Relaxed structures: Hf2ZrTiO8

In Hf2ZrTiO8, every Ti atom was replaced by Si, Ge or Mo. Each began in the structure of Hf2ZrTiO8, and the atoms and the lattice relaxed within its symmetry.

Hf2ZrSiO8 (P2), relaxed in PBE (Quantum ESPRESSO):
{"group": "P2", "cell": {"a": 5.487, "b": 5.515, "c": 5.775, "beta": 118.12}, "sites": [["Hf", "1a", 0, 0.0007, 0], ["Hf", "1d", 0.5, 0.2581, 0.5], ["O", "2e", 0.2022, 0.001, 0.404], ["O", "2e", 0.2315, 0.7322, 0.9344], ["O", "2e", 0.2983, 0.2684, 0.0687], ["O", "2e", 0.3195, 0.4991, 0.6383], ["Si", "1c", 0.5, 0.5002, 0], ["Zr", "1b", 0, 0.7397, 0.5]]}

Hf2ZrGeO8 (P2), relaxed in PBE (Quantum ESPRESSO):
{"group": "P2", "cell": {"a": 5.562, "b": 5.572, "c": 5.907, "beta": 117.98}, "sites": [["Ge", "1c", 0.5, 0.4997, 0], ["Hf", "1a", 0, 0.0002, 0], ["Hf", "1d", 0.5, 0.2547, 0.5], ["O", "2e", 0.1999, 0.0011, 0.3987], ["O", "2e", 0.2184, 0.7392, 0.9203], ["O", "2e", 0.2994, 0.2611, 0.0826], ["O", "2e", 0.3107, 0.4992, 0.6206], ["Zr", "1b", 0, 0.7444, 0.5]]}

Hf2ZrSiO8 (P2), held on the lattice of Hf2ZrTiO8, relaxed in PBE (Quantum ESPRESSO):
{"group": "P2", "cell": {"a": 5.601, "b": 5.607, "c": 5.927, "beta": 118.11}, "sites": [["Hf", "1a", 0, 0.0002, 0], ["Hf", "1d", 0.5, 0.258, 0.5], ["O", "2e", 0.1997, 0.0015, 0.3983], ["O", "2e", 0.2275, 0.7323, 0.9272], ["O", "2e", 0.3015, 0.2674, 0.0755], ["O", "2e", 0.3201, 0.4993, 0.6393], ["Si", "1c", 0.5, 0.4997, 0], ["Zr", "1b", 0, 0.741, 0.5]]}
